Relaxed structures: BaPd2As2

In BaPd2As2, one Ba atom in 5 was replaced by K, Sr or Y. All runs used one cell of 25 atoms, in which the atoms and the lattice relaxed.

BaPd2As2 (I4/mmm), relaxed in r2SCAN:
{"group": "I4/mmm", "cell": {"a": 4.501, "c": 10.509}, "sites": [["As", "4e", 0, 0, 0.3697], ["Ba", "2a", 0, 0, 0], ["Pd", "4d", 0, 0.5, 0.25]]}

BaPd2As2 (I4/mmm), relaxed in PBE:
{"group": "I4/mmm", "cell": {"a": 4.527, "c": 10.599}, "sites": [["As", "4e", 0, 0, 0.3689], ["Ba", "2a", 0, 0, 0], ["Pd", "4d", 0, 0.5, 0.25]]}

K substituting for Ba in BaPd2As2 (I4/mmm), 1 in 5, relaxed in r2SCAN:
{"group": "I4/m", "cell": {"a": 10.02, "c": 10.555}, "sites": [["As", "4e", 0, 0, 0.3729], ["As", "16i", 0.1015, 0.3007, 0.133], ["Ba", "8h", 0.1021, 0.3016, 0.5], ["K", "2a", 0, 0, 0], ["Pd", "4d", 0, 0.5, 0.25], ["Pd", "16i", 0.0979, 0.801, 0.2498]]}

K substituting for Ba in BaPd2As2 (I4/mmm), 1 in 5, relaxed in PBE:
{"group": "I4/m", "cell": {"a": 10.084, "c": 10.661}, "sites": [["As", "4e", 0, 0, 0.3724], ["As", "16i", 0.1018, 0.301, 0.1341], ["Ba", "8h", 0.1022, 0.3017, 0.5], ["K", "2a", 0, 0, 0], ["Pd", "4d", 0, 0.5, 0.25], ["Pd", "16i", 0.0977, 0.8013, 0.25]]}

Sr substituting for Ba in BaPd2As2 (I4/mmm), 1 in 5, relaxed in r2SCAN:
{"group": "I4/m", "cell": {"a": 10.034, "c": 10.424}, "sites": [["As", "4e", 0, 0, 0.3714], ["As", "16i", 0.1013, 0.2997, 0.1285], ["Ba", "8h", 0.0996, 0.3004, 0.5], ["Pd", "4d", 0, 0.5, 0.25], ["Pd", "16i", 0.0973, 0.803, 0.2464], ["Sr", "2a", 0, 0, 0]]}

Sr substituting for Ba in BaPd2As2 (I4/mmm), 1 in 5, relaxed in PBE:
{"group": "I4/m", "cell": {"a": 10.098, "c": 10.509}, "sites": [["As", "4e", 0, 0, 0.3706], ["As", "16i", 0.1017, 0.3003, 0.1296], ["Ba", "8h", 0.0997, 0.3002, 0.5], ["Pd", "4d", 0, 0.5, 0.25], ["Pd", "16i", 0.0973, 0.8028, 0.2462], ["Sr", "2a", 0, 0, 0]]}

Y substituting for Ba in BaPd2As2 (I4/mmm), 1 in 5, relaxed in r2SCAN:
{"group": "I4/m", "cell": {"a": 10.032, "c": 10.277}, "sites": [["As", "4e", 0, 0, 0.374], ["As", "16i", 0.1038, 0.2999, 0.126], ["Ba", "8h", 0.0984, 0.3, 0.5], ["Pd", "4d", 0, 0.5, 0.25], ["Pd", "16i", 0.0914, 0.8105, 0.237], ["Y", "2a", 0, 0, 0]]}

Y substituting for Ba in BaPd2As2 (I4/mmm), 1 in 5, relaxed in PBE:
{"group": "I4/m", "cell": {"a": 10.089, "c": 10.36}, "sites": [["As", "4e", 0, 0, 0.3728], ["As", "16i", 0.1047, 0.3007, 0.1272], ["Ba", "8h", 0.0985, 0.2997, 0.5], ["Pd", "4d", 0, 0.5, 0.25], ["Pd", "16i", 0.0915, 0.8095, 0.2368], ["Y", "2a", 0, 0, 0]]}
